Relaxed structures: CsNaMg2Sb2

In CsNaMg2Sb2, one Sb atom in 8 (site 2 of 2) was replaced by Sn or Bi. All runs used one cell of 24 atoms, in which the atoms and the lattice relaxed.

Sn substituting for Sb (site 2 of 2) in CsNaMg2Sb2 (P4mm), 1 in 8, spin-polarized, relaxed in r2SCAN:
{"group": "I4mm", "cell": {"a": 9.435, "c": 18.745}, "sites": [["Cs", "8c", 0.2464, 0.2464, 0.2515], ["Mg", "8d", 0, 0.2464, 0.5609], ["Mg", "8d", 0, 0.2495, 0.0602], ["Na", "2a", 0, 0, 0.4323], ["Na", "2a", 0, 0, 0.9253], ["Na", "4b", 0, 0.5, 0.4318], ["Sb", "2a", 0, 0, 0.146], ["Sb", "4b", 0, 0.5, 0.1466], ["Sb", "8c", 0.2496, 0.2496, 0.9644], ["Sn", "2a", 0, 0, 0.6548]]}

Sn substituting for Sb (site 2 of 2) in CsNaMg2Sb2 (P4mm), 1 in 8, spin-polarized, relaxed in PBEsol:
{"group": "I4mm", "cell": {"a": 9.363, "c": 18.337}, "sites": [["Cs", "8c", 0.2462, 0.2462, 0.2508], ["Mg", "8d", 0, 0.2462, 0.5619], ["Mg", "8d", 0, 0.2495, 0.0609], ["Na", "2a", 0, 0, 0.429], ["Na", "2a", 0, 0, 0.9207], ["Na", "4b", 0, 0.5, 0.4286], ["Sb", "2a", 0, 0, 0.1501], ["Sb", "4b", 0, 0.5, 0.1507], ["Sb", "8c", 0.2496, 0.2496, 0.9629], ["Sn", "2a", 0, 0, 0.6591]]}

Bi substituting for Sb (site 2 of 2) in CsNaMg2Sb2 (P4mm), 1 in 8, relaxed in r2SCAN:
{"group": "I4mm", "cell": {"a": 9.512, "c": 18.509}, "sites": [["Bi", "2a", 0, 0, 0.6526], ["Cs", "8c", 0.247, 0.247, 0.2503], ["Mg", "8d", 0, 0.2503, 0.0605], ["Mg", "8d", 0, 0.2508, 0.561], ["Na", "2a", 0, 0, 0.4316], ["Na", "2a", 0, 0, 0.9298], ["Na", "4b", 0, 0.5, 0.4306], ["Sb", "2a", 0, 0, 0.1463], ["Sb", "4b", 0, 0.5, 0.1473], ["Sb", "8c", 0.2497, 0.2497, 0.465]]}

Bi substituting for Sb (site 2 of 2) in CsNaMg2Sb2 (P4mm), 1 in 8, relaxed in PBEsol:
{"group": "I4mm", "cell": {"a": 9.446, "c": 18.091}, "sites": [["Bi", "2a", 0, 0, 0.657], ["Cs", "8c", 0.2468, 0.2468, 0.2495], ["Mg", "8d", 0, 0.2503, 0.0613], ["Mg", "8d", 0, 0.2509, 0.5619], ["Na", "2a", 0, 0, 0.4282], ["Na", "2a", 0, 0, 0.9259], ["Na", "4b", 0, 0.5, 0.427], ["Sb", "2a", 0, 0, 0.1505], ["Sb", "4b", 0, 0.5, 0.1516], ["Sb", "8c", 0.2497, 0.2497, 0.4635]]}
